Relaxed structures: Ti2N

Biaxial strain was applied to Ti2N in the (100) plane. Positive strain is tensile. The atoms and the rest of the lattice relaxed, so that the only stress is the imposed one.

Ti2N (P42/mnm), relaxed in rVV10 (our DFT code):
{"group": "P4_2/mnm", "cell": {"a": 4.974, "c": 3.049}, "sites": [["N", "2a", 0, 0, 0], ["Ti", "4f", 0.2037, 0.7963, 0.5]]}

Ti2N (P42/mnm), relaxed in SG4 (VASP):
{"group": "P4_2/mnm", "cell": {"a": 4.906, "c": 3.004}, "sites": [["N", "2a", 0, 0, 0], ["Ti", "4f", 0.2031, 0.7969, 0.5]]}

Ti2N (P42/mnm), relaxed in r2SCAN+D3(BJ) (our DFT code):
{"group": "P4_2/mnm", "cell": {"a": 4.91, "c": 3.009}, "sites": [["N", "2a", 0, 0, 0], ["Ti", "4f", 0.2033, 0.7967, 0.5]]}

Ti2N (P42/mnm), -2.4% biaxial strain in the (100) plane, relaxed in r2SCAN (our DFT code):
{"group": "Pnnm", "cell": {"a": 4.817, "b": 5.061, "c": 2.95}, "sites": [["N", "2a", 0, 0, 0], ["Ti", "4g", 0.2213, 0.815, 0.5]]}

Ti2N (P42/mnm), -2.4% biaxial strain in the (100) plane, relaxed in PBEsol (Quantum ESPRESSO):
{"group": "Pnnm", "cell": {"a": 4.785, "b": 5.024, "c": 2.931}, "sites": [["N", "2a", 0, 0, 0], ["Ti", "4g", 0.2198, 0.8131, 0.5]]}

Ti2N (P42/mnm), -2.4% biaxial strain in the (100) plane, relaxed in rVV10 (our DFT code):
{"group": "Pnnm", "cell": {"a": 4.855, "b": 5.104, "c": 2.976}, "sites": [["N", "2a", 0, 0, 0], ["Ti", "4g", 0.2228, 0.8154, 0.5]]}

Ti2N (P42/mnm), -2.4% biaxial strain in the (100) plane, relaxed in SG4 (VASP):
{"group": "Pnnm", "cell": {"a": 4.788, "b": 5.025, "c": 2.932}, "sites": [["N", "2a", 0, 0, 0], ["Ti", "4g", 0.2201, 0.8133, 0.5]]}

Ti2N (P42/mnm), -2.4% biaxial strain in the (100) plane, relaxed in r2SCAN+D3(BJ) (our DFT code):
{"group": "Pnnm", "cell": {"a": 4.792, "b": 5.037, "c": 2.937}, "sites": [["N", "2a", 0, 0, 0], ["Ti", "4g", 0.2225, 0.8155, 0.5]]}

Ti2N (P42/mnm), -2.4% biaxial strain in the (100) plane, relaxed in HSE06 (our DFT code):
{"group": "Pnnm", "cell": {"a": 4.794, "b": 5.045, "c": 2.929}, "sites": [["N", "2a", 0, 0, 0], ["Ti", "4g", 0.222, 0.8177, 0.5]]}

Ti2N (P42/mnm), -1.2% biaxial strain in the (100) plane, relaxed in r2SCAN (our DFT code):
{"group": "Pnnm", "cell": {"a": 4.876, "b": 4.999, "c": 2.986}, "sites": [["N", "2a", 0, 0, 0], ["Ti", "4g", 0.2128, 0.8068, 0.5]]}

Ti2N (P42/mnm), -1.2% biaxial strain in the (100) plane, relaxed in PBEsol (Quantum ESPRESSO):
{"group": "Pnnm", "cell": {"a": 4.844, "b": 4.963, "c": 2.967}, "sites": [["N", "2a", 0, 0, 0], ["Ti", "4g", 0.2116, 0.8052, 0.5]]}

Ti2N (P42/mnm), -1.2% biaxial strain in the (100) plane, relaxed in rVV10 (our DFT code):
{"group": "Pnnm", "cell": {"a": 4.915, "b": 5.04, "c": 3.013}, "sites": [["N", "2a", 0, 0, 0], ["Ti", "4g", 0.214, 0.8066, 0.5]]}

Ti2N (P42/mnm), -1.2% biaxial strain in the (100) plane, relaxed in SG4 (VASP):
{"group": "Pnnm", "cell": {"a": 4.847, "b": 4.965, "c": 2.968}, "sites": [["N", "2a", 0, 0, 0], ["Ti", "4g", 0.2118, 0.8054, 0.5]]}

Ti2N (P42/mnm), -1.2% biaxial strain in the (100) plane, relaxed in r2SCAN+D3(BJ) (our DFT code):
{"group": "Pnnm", "cell": {"a": 4.851, "b": 4.975, "c": 2.973}, "sites": [["N", "2a", 0, 0, 0], ["Ti", "4g", 0.2139, 0.8073, 0.5]]}

Ti2N (P42/mnm), -1.2% biaxial strain in the (100) plane, relaxed in HSE06 (our DFT code):
{"group": "Pnnm", "cell": {"a": 4.853, "b": 4.98, "c": 2.965}, "sites": [["N", "2a", 0, 0, 0], ["Ti", "4g", 0.2133, 0.8093, 0.5]]}

Ti2N (P42/mnm), +1.2% biaxial strain in the (100) plane, relaxed in r2SCAN (our DFT code):
{"group": "Pnnm", "cell": {"a": 4.879, "b": 4.995, "c": 3.059}, "sites": [["N", "2a", 0, 0, 0], ["Ti", "4g", 0.21, 0.8042, 0.5]]}

Ti2N (P42/mnm), +1.2% biaxial strain in the (100) plane, relaxed in PBEsol (Quantum ESPRESSO):
{"group": "Pnnm", "cell": {"a": 4.849, "b": 4.962, "c": 3.039}, "sites": [["N", "2a", 0, 0, 0], ["Ti", "4g", 0.2089, 0.8031, 0.5]]}

Ti2N (P42/mnm), +1.2% biaxial strain in the (100) plane, relaxed in rVV10 (our DFT code):
{"group": "Pnnm", "cell": {"a": 4.917, "b": 5.034, "c": 3.086}, "sites": [["N", "2a", 0, 0, 0], ["Ti", "4g", 0.2108, 0.8036, 0.5]]}

Ti2N (P42/mnm), +1.2% biaxial strain in the (100) plane, relaxed in SG4 (VASP):
{"group": "Pnnm", "cell": {"a": 4.852, "b": 4.964, "c": 3.04}, "sites": [["N", "2a", 0, 0, 0], ["Ti", "4g", 0.209, 0.8032, 0.5]]}

Ti2N (P42/mnm), +1.2% biaxial strain in the (100) plane, relaxed in r2SCAN+D3(BJ) (our DFT code):
{"group": "Pnnm", "cell": {"a": 4.853, "b": 4.969, "c": 3.045}, "sites": [["N", "2a", 0, 0, 0], ["Ti", "4g", 0.2108, 0.8044, 0.5]]}

Ti2N (P42/mnm), +1.2% biaxial strain in the (100) plane, relaxed in HSE06 (our DFT code):
{"group": "Pnnm", "cell": {"a": 4.854, "b": 4.971, "c": 3.037}, "sites": [["N", "2a", 0, 0, 0], ["Ti", "4g", 0.2105, 0.8064, 0.5]]}

Ti2N (P42/mnm), +2.4% biaxial strain in the (100) plane, relaxed in r2SCAN (our DFT code):
{"group": "Pnnm", "cell": {"a": 4.829, "b": 5.054, "c": 3.095}, "sites": [["N", "2a", 0, 0, 0], ["Ti", "4g", 0.2147, 0.8089, 0.5]]}

Ti2N (P42/mnm), +2.4% biaxial strain in the (100) plane, relaxed in PBEsol (Quantum ESPRESSO):
{"group": "Pnnm", "cell": {"a": 4.799, "b": 5.021, "c": 3.075}, "sites": [["N", "2a", 0, 0, 0], ["Ti", "4g", 0.2131, 0.8076, 0.5]]}

Ti2N (P42/mnm), +2.4% biaxial strain in the (100) plane, relaxed in rVV10 (our DFT code):
{"group": "Pnnm", "cell": {"a": 4.865, "b": 5.094, "c": 3.123}, "sites": [["N", "2a", 0, 0, 0], ["Ti", "4g", 0.2155, 0.8084, 0.5]]}

Ti2N (P42/mnm), +2.4% biaxial strain in the (100) plane, relaxed in SG4 (VASP):
{"group": "Pnnm", "cell": {"a": 4.802, "b": 5.023, "c": 3.076}, "sites": [["N", "2a", 0, 0, 0], ["Ti", "4g", 0.2134, 0.8079, 0.5]]}

Ti2N (P42/mnm), +2.4% biaxial strain in the (100) plane, relaxed in r2SCAN+D3(BJ) (our DFT code):
{"group": "Pnnm", "cell": {"a": 4.802, "b": 5.028, "c": 3.081}, "sites": [["N", "2a", 0, 0, 0], ["Ti", "4g", 0.2156, 0.8093, 0.5]]}

Ti2N (P42/mnm), +2.4% biaxial strain in the (100) plane, relaxed in HSE06 (our DFT code):
{"group": "Pnnm", "cell": {"a": 4.802, "b": 5.03, "c": 3.073}, "sites": [["N", "2a", 0, 0, 0], ["Ti", "4g", 0.2162, 0.8121, 0.5]]}

Ti2N (P42/mnm), +2.4% biaxial strain in the (100) plane, relaxed in LDA (SIESTA):
{"group": "Pnnm", "cell": {"a": 4.769, "b": 4.992, "c": 3.061}, "sites": [["N", "2a", 0, 0, 0], ["Ti", "4g", 0.213, 0.807, 0.5]]}

Ti2N (P42/mnm), +2.4% biaxial strain in the (100) plane, other dimensions held, relaxed in r2SCAN (our DFT code):
{"group": "Pnnm", "cell": {"a": 4.935, "b": 5.054, "c": 3.095}, "sites": [["N", "2a", 0, 0, 0], ["Ti", "4g", 0.2086, 0.804, 0.5]]}

Ti2N (P42/mnm), +2.4% biaxial strain in the (100) plane, other dimensions held, relaxed in PBEsol (Quantum ESPRESSO):
{"group": "Pnnm", "cell": {"a": 4.903, "b": 5.021, "c": 3.075}, "sites": [["N", "2a", 0, 0, 0], ["Ti", "4g", 0.2076, 0.8031, 0.5]]}

Ti2N (P42/mnm), +2.4% biaxial strain in the (100) plane, other dimensions held, relaxed in rVV10 (our DFT code):
{"group": "Pnnm", "cell": {"a": 4.974, "b": 5.094, "c": 3.123}, "sites": [["N", "2a", 0, 0, 0], ["Ti", "4g", 0.2092, 0.8031, 0.5]]}

Ti2N (P42/mnm), +2.4% biaxial strain in the (100) plane, other dimensions held, relaxed in SG4 (VASP):
{"group": "Pnnm", "cell": {"a": 4.906, "b": 5.023, "c": 3.076}, "sites": [["N", "2a", 0, 0, 0], ["Ti", "4g", 0.2078, 0.8032, 0.5]]}

Ti2N (P42/mnm), +2.4% biaxial strain in the (100) plane, other dimensions held, relaxed in r2SCAN+D3(BJ) (our DFT code):
{"group": "Pnnm", "cell": {"a": 4.91, "b": 5.028, "c": 3.081}, "sites": [["N", "2a", 0, 0, 0], ["Ti", "4g", 0.2092, 0.804, 0.5]]}

Ti2N (P42/mnm), +2.4% biaxial strain in the (100) plane, other dimensions held, relaxed in HSE06 (our DFT code):
{"group": "Pnnm", "cell": {"a": 4.912, "b": 5.03, "c": 3.073}, "sites": [["N", "2a", 0, 0, 0], ["Ti", "4g", 0.2088, 0.8064, 0.5]]}
